Relaxed structures: CuB2C8N8

One point defect at a time was put into a sheet of CuB2C8N8: C vacancy (site 1 of 3); N vacancy (site 3 of 3). The perfect cell has 19 atoms. Its lattice was held, and the atoms relaxed.

A sheet of CuB2C8N8, spin-polarized, relaxed in HSE06:
19
Lattice="7.5631 0.074 0 -3.4808 6.2932 0 0 0 22.7668" pbc="T T F"
N 4.231 2.34 6.451
C 4.129 2.284 7.594
B 4.001 2.213 9.153
C 2.676 1.48 9.62
C 5.239 1.441 9.791
C 4.005 3.672 9.791
N 1.729 0.956 10.001
N 6.116 0.905 10.294
N 4.017 4.699 10.294
Cu 0 0 11.383
N 0.065 1.668 12.473
N -2.034 5.462 12.473
N 2.353 5.411 12.766
C 0.077 2.695 12.976
C -1.157 4.927 12.976
C 1.407 4.887 13.147
B 0.081 4.154 13.614
C -0.047 4.083 15.172
N -0.148 4.027 16.315

A sheet of CuB2C8N8, spin-polarized, relaxed in PBEsol:
19
Lattice="7.5122 0.0752 0 -3.4559 6.2481 0 0 0 22.7668" pbc="T T F"
N 4.241 2.346 6.47
C 4.122 2.28 7.623
B 3.974 2.198 9.179
C 2.645 1.463 9.623
C 5.202 1.424 9.823
C 3.971 3.649 9.823
N 1.68 0.929 9.981
N 6.086 0.881 10.33
N 3.981 4.688 10.33
Cu 0 0 11.383
N 0.076 1.636 12.437
N -2.03 5.443 12.437
N 2.376 5.394 12.786
C 0.085 2.674 12.943
C -1.146 4.899 12.943
C 1.412 4.861 13.144
B 0.083 4.126 13.588
C -0.066 4.044 15.144
N -0.185 3.977 16.296

A sheet of CuB2C8N8, spin-polarized, relaxed in r2SCAN:
19
Lattice="7.536 0.0692 0 -3.4721 6.2776 0 0 0 22.7668" pbc="T T F"
N 4.235 2.342 6.469
C 4.12 2.279 7.614
B 3.976 2.199 9.172
C 2.645 1.463 9.62
C 5.211 1.424 9.817
C 3.975 3.657 9.817
N 1.687 0.933 9.976
N 6.091 0.884 10.317
N 3.986 4.69 10.317
Cu 0 0 11.383
N 0.078 1.657 12.45
N -2.027 5.463 12.45
N 2.377 5.414 12.79
C 0.089 2.69 12.95
C -1.147 4.923 12.95
C 1.419 4.884 13.147
B 0.087 4.147 13.595
C -0.057 4.068 15.153
N -0.171 4.004 16.298

A sheet of CuB2C8N8, spin-polarized, relaxed in r2SCAN+D4:
19
Lattice="7.5176 0.0673 0 -3.4651 6.2649 0 0 0 22.7668" pbc="T T F"
N 4.223 2.336 6.473
C 4.104 2.27 7.618
B 3.955 2.188 9.174
C 2.623 1.451 9.616
C 5.187 1.413 9.822
C 3.953 3.642 9.822
N 1.664 0.92 9.966
N 6.067 0.875 10.325
N 3.966 4.674 10.325
Cu 0 0 11.383
N 0.087 1.658 12.442
N -2.014 5.457 12.442
N 2.389 5.412 12.801
C 0.099 2.69 12.944
C -1.134 4.919 12.944
C 1.429 4.881 13.151
B 0.097 4.144 13.592
C -0.052 4.062 15.149
N -0.17 3.997 16.294

A neutral C vacancy (site 1 of 3) in a sheet of CuB2C8N8, 19-atom cell, spin-polarized, relaxed in HSE06:
18
Lattice="7.5631 0.074 0 -3.4808 6.2932 0 0 0 22.7668" pbc="T T F"
N 4.227 2.338 6.519
C 4.123 2.28 7.661
B 3.994 2.209 9.219
C 2.668 1.476 9.687
C 5.231 1.436 9.859
C 3.996 3.668 9.859
N 1.722 0.953 10.07
N 6.106 0.9 10.364
N 4.007 4.694 10.364
Cu 4.071 6.361 11.454
N 0.058 1.658 12.544
N -2.046 5.461 12.544
N 2.367 5.418 12.856
C 0.077 2.694 13.028
C -1.158 4.926 13.028
C 1.411 4.889 13.208
B 0.082 4.154 13.666
N -0.041 4.087 15.182

A neutral C vacancy (site 1 of 3) in a sheet of CuB2C8N8, 19-atom cell, spin-polarized, relaxed in PBEsol:
18
Lattice="7.5122 0.0752 0 -3.4559 6.2481 0 0 0 22.7668" pbc="T T F"
N 4.235 2.342 6.547
C 4.11 2.273 7.699
B 3.953 2.186 9.254
C 2.621 1.45 9.685
C 5.178 1.411 9.903
C 3.947 3.636 9.903
N 1.654 0.915 10.033
N 6.06 0.866 10.412
N 3.954 4.673 10.412
Cu 4.039 6.314 11.456
N 0.076 1.629 12.498
N -2.035 5.447 12.498
N 2.412 5.414 12.908
C 0.098 2.683 12.974
C -1.131 4.906 12.974
C 1.432 4.872 13.21
B 0.095 4.132 13.614
N -0.064 4.044 15.131

A neutral C vacancy (site 1 of 3) in a sheet of CuB2C8N8, 19-atom cell, spin-polarized, relaxed in r2SCAN:
18
Lattice="7.536 0.0692 0 -3.4721 6.2776 0 0 0 22.7668" pbc="T T F"
N 4.231 2.34 6.543
C 4.111 2.274 7.688
B 3.959 2.19 9.245
C 2.625 1.452 9.682
C 5.19 1.412 9.894
C 3.955 3.646 9.894
N 1.664 0.921 10.03
N 6.069 0.871 10.396
N 3.963 4.678 10.396
Cu 4.05 6.339 11.454
N 0.079 1.651 12.512
N -2.032 5.467 12.512
N 2.406 5.43 12.904
C 0.099 2.697 12.987
C -1.135 4.928 12.987
C 1.435 4.893 13.212
B 0.097 4.153 13.629
N -0.053 4.07 15.146

A neutral C vacancy (site 1 of 3) in a sheet of CuB2C8N8, 19-atom cell, spin-polarized, relaxed in r2SCAN+D4:
18
Lattice="7.5176 0.0673 0 -3.4651 6.2649 0 0 0 22.7668" pbc="T T F"
N 4.241 2.346 6.554
C 4.104 2.27 7.696
B 3.931 2.174 9.25
C 2.593 1.434 9.665
C 5.155 1.395 9.907
C 3.922 3.625 9.907
N 1.628 0.901 9.996
N 6.033 0.856 10.413
N 3.931 4.655 10.413
Cu 4.038 6.324 11.453
N 0.097 1.66 12.488
N -2.008 5.465 12.488
N 2.425 5.432 12.934
C 0.116 2.7 12.975
C -1.117 4.928 12.975
C 1.45 4.893 13.227
B 0.109 4.151 13.627
N -0.052 4.062 15.142
